Relaxed structures: IrSn

The crystal structure of IrSn was changed from P63/mmc to CsCl type or CuPt type. The composition was held, and the atoms and the lattice relaxed within each structure's symmetry.

IrSn (P63/mmc), relaxed in OFR2 (VASP):
{"group": "P6_3/mmc", "cell": {"a": 3.982, "c": 5.607}, "sites": [["Ir", "2a", 0, 0, 0], ["Sn", "2c", "1/3", "2/3", 0.25]]}

IrSn (P63/mmc), relaxed in LAK (VASP):
{"group": "P6_3/mmc", "cell": {"a": 4.046, "c": 5.704}, "sites": [["Ir", "2a", 0, 0, 0], ["Sn", "2c", "1/3", "2/3", 0.25]]}

IrSn (P63/mmc), relaxed in HSE06 (VASP):
{"group": "P6_3/mmc", "cell": {"a": 3.965, "c": 5.659}, "sites": [["Ir", "2a", 0, 0, 0], ["Sn", "2c", "1/3", "2/3", 0.25]]}

IrSn (P63/mmc), relaxed in optB88-vdW (SIESTA):
{"group": "P6_3/mmc", "cell": {"a": 4.047, "c": 5.679}, "sites": [["Ir", "2a", 0, 0, 0], ["Sn", "2c", "1/3", "2/3", 0.25]]}

IrSn (Pm-3m), unstable to distortion according to a learned potential, relaxed in OFR2 (VASP):
{"group": "Pm-3m", "cell": {"a": 3.251}, "sites": [["Ir", "1b", 0.5, 0.5, 0.5], ["Sn", "1a", 0, 0, 0]]}

IrSn (Pm-3m), unstable to distortion according to a learned potential, relaxed in HSE06 (VASP):
{"group": "Pm-3m", "cell": {"a": 3.251}, "sites": [["Ir", "1b", 0.5, 0.5, 0.5], ["Sn", "1a", 0, 0, 0]]}

IrSn (R-3m), unstable to distortion according to a learned potential, relaxed in OFR2 (VASP):
{"group": "R-3m", "cell": {"a": 3.16, "c": 12.257}, "sites": [["Ir", "3b", 0, 0, 0.5], ["Sn", "3a", 0, 0, 0]]}

IrSn (R-3m), unstable to distortion according to a learned potential, relaxed in LAK (VASP):
{"group": "R-3m", "cell": {"a": 3.226, "c": 12.363}, "sites": [["Ir", "3b", 0, 0, 0.5], ["Sn", "3a", 0, 0, 0]]}

IrSn (R-3m), unstable to distortion according to a learned potential, relaxed in HSE06 (VASP):
{"group": "R-3m", "cell": {"a": 3.17, "c": 12.208}, "sites": [["Ir", "3b", 0, 0, 0.5], ["Sn", "3a", 0, 0, 0]]}

IrSn (R-3m), unstable to distortion according to a learned potential, relaxed in optB88-vdW (SIESTA):
{"group": "R-3m", "cell": {"a": 3.211, "c": 12.483}, "sites": [["Ir", "3b", 0, 0, 0.5], ["Sn", "3a", 0, 0, 0]]}
